Relaxed structures: TaNi6Cu5

One point defect at a time was put into TaNi6Cu5: Cu-on-Ni antisite (next to 7 Cu, 4 Ni and 1 Ta); Cu vacancy (next to 3 Cu, 8 Ni and 1 Ta); Ta-on-Cu antisite (next to 3 Cu, 8 Ni and 1 Ta). The perfect cell has 24 atoms. Its lattice was held, and the atoms relaxed.

TaNi6Cu5 (P2/m), relaxed in PBEsol:
{"group": "P2/m", "cell": {"a": 4.271, "b": 5.182, "c": 6.139, "beta": 93.95}, "sites": [["Cu", "1b", 0, 0.5, 0], ["Cu", "2m", 0.3481, 0, 0.6638], ["Cu", "2n", 0.3426, 0.5, 0.6678], ["Ni", "2j", 0.5, 0.257, 0], ["Ni", "4o", 0.1555, 0.2527, 0.3352], ["Ta", "1a", 0, 0, 0]]}

A neutral Cu-on-Ni antisite (next to 7 Cu, 4 Ni and 1 Ta) in TaNi6Cu5 (P2/m), 24-atom cell, relaxed in r2SCAN:
24
Lattice="-4.2744 5.2125 0.0136 -4.2744 -5.2125 0.0136 3.8206 0 6.1262" pbc="T T T"
Ni -2.152 -1.357 0.015
Ni -6.42 -1.331 0.026
Ta -4.279 -0.006 0.014
Ni -6.438 1.329 0.025
Ni -2.143 1.339 0.014
Cu -4.281 2.598 0.018
Cu -1.597 -2.597 2.04
Cu -1.626 2.613 2.04
Cu -3.74 -3.865 2.117
Ni -3.755 -1.309 2.07
Cu -5.903 -0.004 2.089
Cu -1.632 0.006 2.064
Ni -3.759 1.32 2.065
Ni -3.76 3.917 2.057
Ni -0.96 -3.888 4.075
Cu -3.099 -2.599 4.128
Ni -0.958 -1.311 4.077
Cu -3.084 0.001 4.075
Cu 1.204 -0.014 4.085
Ni -0.975 1.317 4.099
Cu -3.113 2.607 4.105
Ni -0.954 3.875 4.072
Cu -0.47 -2.616 6.133
Ta -0.485 5.188 6.086

A neutral Cu-on-Ni antisite (next to 7 Cu, 4 Ni and 1 Ta) in TaNi6Cu5 (P2/m), 24-atom cell, relaxed in PBEsol:
24
Lattice="-4.2709 5.1821 -0.0037 -4.2709 -5.1821 -0.0037 3.8423 0 6.1272" pbc="T T T"
Ni -6.413 -1.323 0
Ni -2.149 -1.349 0.006
Ta -4.275 -0.005 -0.003
Ni -6.43 1.322 -0.002
Ni -2.14 1.332 0.005
Cu -4.277 2.584 0
Cu -1.586 -2.582 2.03
Ni -3.74 -1.302 2.05
Ni -3.743 1.313 2.045
Cu -1.612 2.597 2.029
Ni -3.744 3.892 2.038
Cu -3.725 -3.845 2.095
Cu -5.885 -0.004 2.06
Cu -1.619 0.005 2.052
Ni -0.948 -3.865 4.062
Cu -3.085 -2.584 4.104
Ni -0.946 -1.304 4.064
Cu -3.07 0.001 4.054
Cu 1.213 -0.014 4.079
Ni -0.963 1.309 4.084
Cu -3.097 2.592 4.083
Ni -0.942 3.853 4.06
Cu -0.444 -2.6 6.117
Ta -0.458 5.159 6.073

A neutral Cu vacancy (next to 3 Cu, 8 Ni and 1 Ta) in TaNi6Cu5 (P2/m), 24-atom cell, relaxed in r2SCAN:
23
Lattice="-4.2744 5.2125 0.0136 -4.2744 -5.2125 0.0136 3.8206 0 6.1262" pbc="T T T"
Cu -4.238 -2.609 0.014
Cu -4.238 2.609 0.014
Ta -8.511 0 0.052
Ni -3.782 -3.902 2.101
Cu -1.643 -2.61 2.051
Ni -3.793 -1.307 2.061
Cu -5.943 0 2.099
Cu -1.654 0 2.064
Ni -3.793 1.307 2.061
Cu -1.643 2.61 2.051
Ni -3.782 3.902 2.101
Ni -1.006 -3.923 4.097
Cu -3.138 -2.614 4.117
Ni -0.975 -1.317 4.078
Cu -3.096 0 4.079
Ni -0.975 1.317 4.078
Cu -3.138 2.614 4.117
Ni -1.006 3.923 4.097
Ni -2.546 -1.331 6.145
Ni 1.718 -1.336 6.111
Ta -0.369 0 6.068
Ni -2.546 1.331 6.145
Ni 1.718 1.336 6.111

A neutral Cu vacancy (next to 3 Cu, 8 Ni and 1 Ta) in TaNi6Cu5 (P2/m), 24-atom cell, relaxed in PBEsol:
23
Lattice="-4.2709 5.1821 -0.0037 -4.2709 -5.1821 -0.0037 3.8423 0 6.1272" pbc="T T T"
Cu -4.238 -2.594 -0.003
Ta -8.508 0 0.016
Cu -4.238 2.594 -0.003
Cu -1.626 -2.595 2.04
Ni -3.774 -1.301 2.041
Ni -3.774 1.301 2.041
Cu -1.626 2.595 2.04
Ni -3.763 -3.881 2.082
Cu -5.922 0 2.069
Cu -1.638 0 2.053
Ni -3.763 3.881 2.082
Ni -0.994 -3.9 4.082
Cu -3.121 -2.6 4.094
Ni -0.961 -1.31 4.064
Cu -3.082 0 4.057
Ni -0.961 1.31 4.064
Cu -3.121 2.6 4.094
Ni -0.994 3.9 4.082
Ni -2.524 -1.324 6.12
Ni 1.737 -1.329 6.105
Ta -0.346 0 6.052
Ni -2.524 1.324 6.12
Ni 1.737 1.329 6.105

A neutral Ta-on-Cu antisite (next to 3 Cu, 8 Ni and 1 Ta) in TaNi6Cu5 (P2/m), 24-atom cell, relaxed in r2SCAN:
24
Lattice="-4.2744 5.2125 0.0136 -4.2744 -5.2125 0.0136 3.8206 0 6.1262" pbc="T T T"
Ni -2.166 -1.333 0.009
Ni -2.166 1.333 0.009
Ta -4.356 0 0.104
Ni -3.74 -3.85 2.047
Cu -1.597 -2.608 2.049
Cu -5.89 0 2.047
Cu -1.597 2.608 2.049
Ni -3.74 3.85 2.047
Ni -3.734 -1.331 2.076
Cu -1.611 0 2.09
Ni -3.734 1.331 2.076
Ta 1.202 0 4.021
Ni -0.946 -3.882 4.073
Cu -3.096 -2.578 4.111
Ni -0.967 -1.331 4.107
Cu -3.081 0 4.086
Ni -0.967 1.331 4.107
Cu -3.096 2.578 4.111
Ni -0.946 3.882 4.073
Cu -0.484 -2.598 6.126
Ni -2.625 -1.356 6.144
Ta 3.802 0 6.123
Ni -2.625 1.356 6.144
Cu -0.484 2.598 6.126

A neutral Ta-on-Cu antisite (next to 3 Cu, 8 Ni and 1 Ta) in TaNi6Cu5 (P2/m), 24-atom cell, relaxed in PBEsol:
24
Lattice="-4.2709 5.1821 -0.0037 -4.2709 -5.1821 -0.0037 3.8423 0 6.1272" pbc="T T T"
Ni -2.163 -1.326 0.003
Ni -2.163 1.326 0.003
Ta -4.353 0 0.083
Ni -3.727 -3.83 2.028
Cu -1.585 -2.593 2.037
Cu -5.873 0 2.02
Cu -1.585 2.593 2.037
Ni -3.727 3.83 2.028
Ni -3.72 -1.323 2.055
Cu -1.6 0 2.077
Ni -3.72 1.323 2.055
Ta 1.218 0 4.019
Ni -0.93 -3.859 4.059
Cu -3.079 -2.565 4.089
Ni -0.953 -1.322 4.091
Cu -3.066 0 4.065
Ni -0.953 1.322 4.091
Cu -3.079 2.565 4.089
Ni -0.93 3.859 4.059
Cu -0.458 -2.582 6.109
Ni -2.598 -1.346 6.12
Ta 3.821 0 6.123
Ni -2.598 1.346 6.12
Cu -0.458 2.582 6.109
